Relaxed structures: NiSi2

The outermost plane of Si on both faces of a (311) film of NiSi2 was replaced by Al, Ge or Sn. The film has 27 atoms in its cell. They relaxed, at the in-plane lattice that an earlier step gave it.

A (311) film of NiSi2, about 15 Å thick, relaxed in PBEsol:
27
Lattice="3.8099 0 0 -1.905 6.318 0 0 0 26.8125" pbc="T T F"
Si 0 5.609 6.604
Ni 0 3.301 7.053
Si 0 0.944 7.181
Si 1.905 2.74 8.08
Ni 1.905 0.46 8.656
Si 0 4.489 8.948
Si 1.905 6.237 9.781
Ni 1.905 3.934 10.194
Si 1.905 1.656 10.569
Si 0 3.402 11.387
Ni 0 1.11 11.81
Si 1.905 5.137 12.178
Si 1.905 0.567 13.009
Ni 0 4.595 13.406
Si 0 2.304 13.804
Si 1.905 4.053 14.634
Ni 1.905 1.762 15.002
Si 0 5.788 15.426
Si 0 1.216 16.243
Ni 1.905 5.256 16.619
Si 1.905 2.953 17.032
Si 0 4.7 17.865
Ni 0 2.412 18.156
Si 0 0.131 18.733
Si 1.905 1.928 19.631
Ni 0 5.889 19.76
Si 0 3.581 20.209

A (311) film of NiSi2, about 15 Å thick, relaxed in r2SCAN:
27
Lattice="3.8099 0 0 -1.905 6.318 0 0 0 26.8125" pbc="T T F"
Si 0 5.624 6.604
Ni 0 3.305 7.055
Si 0 0.947 7.184
Si 1.905 2.744 8.081
Ni 1.905 0.463 8.664
Si 0 4.495 8.946
Si 1.905 6.24 9.785
Ni 1.905 3.938 10.198
Si 1.905 1.661 10.571
Si 0 3.404 11.385
Ni 0 1.114 11.813
Si 1.905 5.14 12.18
Si 1.905 0.568 13.008
Ni 0 4.595 13.406
Si 0 2.304 13.804
Si 1.905 4.05 14.633
Ni 1.905 1.758 15
Si 0 5.786 15.427
Si 0 1.211 16.242
Ni 1.905 5.252 16.614
Si 1.905 2.95 17.028
Si 0 4.695 17.867
Ni 0 2.408 18.148
Si 0 0.128 18.731
Si 1.905 1.925 19.629
Ni 0 5.885 19.757
Si 0 3.565 20.208

A (311) film of NiSi2, about 15 Å thick, with Al for the outermost Si, relaxed in PBEsol:
27
Lattice="3.8099 0 0 -1.905 6.318 0 0 0 26.6066" pbc="T T F"
Al 0 5.609 6.395
Ni 0 3.293 6.958
Si 0 1.016 7.156
Si 1.905 2.756 7.989
Ni 1.905 0.487 8.56
Si 0 4.508 8.836
Si 1.905 6.247 9.656
Ni 1.905 3.947 10.097
Si 1.905 1.668 10.476
Si 0 3.408 11.28
Ni 0 1.115 11.707
Si 1.905 5.142 12.077
Si 1.905 0.566 12.905
Ni 0 4.595 13.303
Si 0 2.306 13.702
Si 1.905 4.048 14.529
Ni 1.905 1.757 14.899
Si 0 5.782 15.327
Si 0 1.204 16.131
Ni 1.905 5.243 16.509
Si 1.905 2.943 16.951
Si 0 4.682 17.771
Ni 0 2.385 18.046
Si 0 0.116 18.618
Si 1.905 1.856 19.451
Ni 0 5.897 19.649
Al 0 3.581 20.211

A (311) film of NiSi2, about 15 Å thick, with Al for the outermost Si, relaxed in r2SCAN:
27
Lattice="3.8099 0 0 -1.905 6.318 0 0 0 26.6066" pbc="T T F"
Al 0 5.619 6.409
Ni 0 3.296 6.965
Si 0 1.019 7.159
Si 1.905 2.757 7.994
Ni 1.905 0.49 8.569
Si 0 4.511 8.839
Si 1.905 6.25 9.66
Ni 1.905 3.951 10.104
Si 1.905 1.672 10.479
Si 0 3.409 11.281
Ni 0 1.117 11.711
Si 1.905 5.145 12.079
Si 1.905 0.566 12.905
Ni 0 4.595 13.303
Si 0 2.306 13.702
Si 1.905 4.045 14.527
Ni 1.905 1.755 14.895
Si 0 5.781 15.326
Si 0 1.2 16.127
Ni 1.905 5.239 16.503
Si 1.905 2.94 16.947
Si 0 4.679 17.768
Ni 0 2.382 18.037
Si 0 0.115 18.613
Si 1.905 1.853 19.448
Ni 0 5.893 19.642
Al 0 3.571 20.198

A (311) film of NiSi2, about 15 Å thick, with Ge for the outermost Si, relaxed in PBEsol:
27
Lattice="3.8099 0 0 -1.905 6.318 0 0 0 26.6066" pbc="T T F"
Ge 0 5.628 6.37
Ni 0 3.291 6.967
Si 0 0.984 7.141
Si 1.905 2.748 7.988
Ni 1.905 0.472 8.562
Si 0 4.507 8.845
Si 1.905 6.238 9.675
Ni 1.905 3.938 10.092
Si 1.905 1.66 10.473
Si 0 3.405 11.282
Ni 0 1.111 11.706
Si 1.905 5.138 12.076
Si 1.905 0.567 12.906
Ni 0 4.595 13.303
Si 0 2.305 13.701
Si 1.905 4.052 14.531
Ni 1.905 1.761 14.9
Si 0 5.785 15.325
Si 0 1.211 16.134
Ni 1.905 5.252 16.515
Si 1.905 2.952 16.931
Si 0 4.683 17.762
Ni 0 2.4 18.045
Si 0 0.124 18.619
Si 1.905 1.888 19.466
Ni 0 5.899 19.639
Ge 0 3.562 20.236

A (311) film of NiSi2, about 15 Å thick, with Ge for the outermost Si, relaxed in r2SCAN:
27
Lattice="3.8099 0 0 -1.905 6.318 0 0 0 26.6066" pbc="T T F"
Ge 0 5.643 6.371
Ni 0 3.296 6.971
Si 0 0.988 7.145
Si 1.905 2.749 7.99
Ni 1.905 0.475 8.571
Si 0 4.511 8.846
Si 1.905 6.239 9.679
Ni 1.905 3.941 10.098
Si 1.905 1.665 10.474
Si 0 3.406 11.282
Ni 0 1.114 11.709
Si 1.905 5.141 12.077
Si 1.905 0.567 12.905
Ni 0 4.595 13.303
Si 0 2.305 13.701
Si 1.905 4.049 14.53
Ni 1.905 1.758 14.898
Si 0 5.784 15.325
Si 0 1.207 16.132
Ni 1.905 5.249 16.508
Si 1.905 2.951 16.928
Si 0 4.679 17.76
Ni 0 2.397 18.036
Si 0 0.122 18.616
Si 1.905 1.884 19.461
Ni 0 5.894 19.635
Ge 0 3.546 20.235

A (311) film of NiSi2, about 15 Å thick, with Sn for the outermost Si, relaxed in PBEsol:
27
Lattice="3.8099 0 0 -1.905 6.318 0 0 0 26.6066" pbc="T T F"
Sn 0 5.672 6.111
Ni 0 3.294 6.988
Si 0 1.053 7.23
Si 1.905 2.772 7.998
Ni 1.905 0.488 8.565
Si 0 4.527 8.847
Si 1.905 6.241 9.674
Ni 1.905 3.948 10.095
Si 1.905 1.672 10.479
Si 0 3.412 11.28
Ni 0 1.115 11.703
Si 1.905 5.143 12.08
Si 1.905 0.568 12.905
Ni 0 4.595 13.303
Si 0 2.304 13.702
Si 1.905 4.047 14.527
Ni 1.905 1.756 14.904
Si 0 5.778 15.327
Si 0 1.2 16.128
Ni 1.905 5.241 16.512
Si 1.905 2.949 16.933
Si 0 4.663 17.759
Ni 0 2.384 18.042
Si 0 0.1 18.609
Si 1.905 1.819 19.376
Ni 0 5.896 19.619
Sn 0 3.518 20.495

A (311) film of NiSi2, about 15 Å thick, with Sn for the outermost Si, relaxed in r2SCAN:
27
Lattice="3.8099 0 0 -1.905 6.318 0 0 0 26.6066" pbc="T T F"
Sn 0 5.687 6.106
Ni 0 3.301 6.995
Si 0 1.06 7.237
Si 1.905 2.774 8.001
Ni 1.905 0.493 8.574
Si 0 4.532 8.851
Si 1.905 6.243 9.675
Ni 1.905 3.952 10.102
Si 1.905 1.677 10.482
Si 0 3.413 11.28
Ni 0 1.118 11.706
Si 1.905 5.146 12.081
Si 1.905 0.567 12.904
Ni 0 4.595 13.303
Si 0 2.305 13.703
Si 1.905 4.044 14.526
Ni 1.905 1.754 14.901
Si 0 5.777 15.327
Si 0 1.195 16.125
Ni 1.905 5.237 16.504
Si 1.905 2.947 16.931
Si 0 4.658 17.755
Ni 0 2.379 18.033
Si 0 0.097 18.605
Si 1.905 1.812 19.37
Ni 0 5.889 19.612
Sn 0 3.503 20.501
